Magnetic moments of SrLa3Co4P4 (P4mm)

The starting structure is that of La3YMn4Si4 (P4mm), with Mn replaced by Co, Y replaced by Sr, and Si replaced by P.

VASP relaxed the atoms and the lattice in PBE, with PBE PAW potentials (P, Co, Sr_sv, La), a 520 eV cutoff, Gaussian smearing of 0.1 eV and 7×7×2 k-points along the computed cell's own vectors. The spins are collinear and spin–orbit coupling is left out, so no moment has an orbital part. An atom's moment is the part within a sphere round it, so the atoms' moments needn't add up to the cell's. In a test, such moments on V to Ni lay typically 0.2 to 0.4 μB from measured ordered moments. In a test, a search of spin orders like the one below ended with antiparallel spins for three in four known antiferromagnets, and with parallel ones for seven in eight ferromagnets.

Computing times, on virtual CPUs of a shared server
Method | k-points | Work | Runs | Total CPU time
PBE (VASP) | 7×7×2 | 1 cell of 12 atoms, relaxed | 10 | 3.5 h
A total includes any relaxation, mostly from another method's geometry, and further runs for band edges, spin states, other properties or references, whose cells and meshes can differ.

The PBE formation energy is against the pure elements, each relaxed by the same method, and has no fitted corrections. In a test on known compounds, such values lay typically 0.05 eV per atom from measured enthalpies, and over 0.18 in one case of ten. It doesn't show whether the crystal is stable against other compounds.

The crystal is tetragonal, P4mm (No. 99), with a = 3.846 Å, c = 17.315 Å. These and the sites are of the conventional cell, and the computed one has 12 atoms.

Element | Site | Position | Spin moment in PBE (μB)
P | 1b | 1/2, 1/2, 0.4336 | 0.03
P | 1b | 1/2, 1/2, 0.9294 | 0.01
P | 1a | 0, 0, 0.0638 | 0.01
P | 1a | 0, 0, 0.5703 | 0.03
Co | 2c | 0, 1/2, 0.9962 | 0.55
Co | 2c | 0, 1/2, 0.5020 | 0.73
Sr | 1b | 1/2, 1/2, 0.1476 | −0.01
La | 1b | 1/2, 1/2, 0.6424 | 0.00
La | 1a | 0, 0, 0.3619 | 0.00
La | 1a | 0, 0, 0.8546 | 0.02

Net spin moment of the 12-atom cell: PBE gives 2.63 μB
Formation energy: PBE gives −0.931 eV/atom
Volume: PBE gives 21.34 Å³ per atom

In PBE the state given has parallel spins, and no gap or one of under 0.1 eV. Its spins started with sizes of 2.5 μB on Co. The crystal was first relaxed from a start with parallel spins, and two other patterns of signs were then tried at that geometry. The first state is the one given. The nearest other had antiparallel spins that don't cancel, with a net moment of 0.45 μB for this cell, and lay 1 meV per atom of Co above it. So small a difference leaves the true order open. The relaxation kept the symmetry of the atoms and their starting spins. Any distortions of under 0.02 Å were then averaged out.